Trigonal SrLaTeSe from first principles

The starting structure is a calculated one from the Alexandria database (agm005213390).

Method
Structure relaxed by r2SCAN in our DFT code. Also run on that structure: the hybrid HSE06 (our DFT code). Relaxed separately: PBEsol (our DFT code) and the machine-learned potential PET-OMat-S.

Computing times, on virtual CPUs of a shared AMD EPYC server
Method | k-points | One run
r2SCAN (our DFT code) | 11×11×11 | 92 s on 1 CPU
r2SCAN (VASP) | 11×11×11 | not given
PBEsol (our DFT code) | 11×11×11 | 59 s on 1 CPU
TASK (VASP) | 11×11×11 | not given
r2SCAN+rVV10 (our DFT code) | 11×11×11 | 64 s on 1 CPU
HSE06 (our DFT code) | 10×10×10 | 71 s on 12 CPUs
PET-OMat-S | n/a | under 1 s on 1 CPU
One run is the wall time to compute the 4-atom cell from scratch, at fixed geometry with those k-points, plus any analysis of its bands, orbitals and charges, which differs between methods.

The Fermi velocity is from interpolated bands, which at times puts it 10 to 20% too low. HSE06 tends to make a metal's bands too wide and its moments too large, so a GGA is often nearer to measurement. The density of states is a broadened average over interpolated bands, and can be 20% or more from the value at the Fermi level itself.

Structure
data_SrLaTeSe
_symmetry_space_group_name_H-M 'R3m'
_symmetry_Int_Tables_number 160
_cell_length_a 4.471
_cell_length_b 4.471
_cell_length_c 22.46
_cell_angle_alpha 90
_cell_angle_beta 90
_cell_angle_gamma 120
loop_
_atom_site_label
_atom_site_fract_x
_atom_site_fract_y
_atom_site_fract_z
Se1 0 0 0.2554
Sr1 0 0 0.0001
Te1 0 0 0.7578
La1 0 0 0.5123

Properties
Property | r2SCAN | HSE06 | PBEsol | PET-OMat-S
Formation energy (eV/atom) | −2.072 | n/a | −1.815 | −1.802
Volume per atom (Å³) | 32.40 | n/a | 30.97 | 32.48
Bulk modulus (GPa) | n/a | n/a | 53 | 47
Density of states at E_F (states/eV per atom) | 0.48 | 0.39 | 0.47 | n/a
Shear modulus (GPa) | n/a | n/a | 29 | 26
Debye temperature from elasticity (K) | n/a | n/a | 235 | 224
Highest phonon at Γ (cm⁻¹) | n/a | n/a | 162 | 151
Mean Fermi velocity (10⁵ m/s) | 4.9 | 6.0 | 5.0 | n/a

It has no band gap in r2SCAN. It has none in HSE06 either.

Stability
At 0 K, PBEsol finds no imaginary vibration at the zone centre.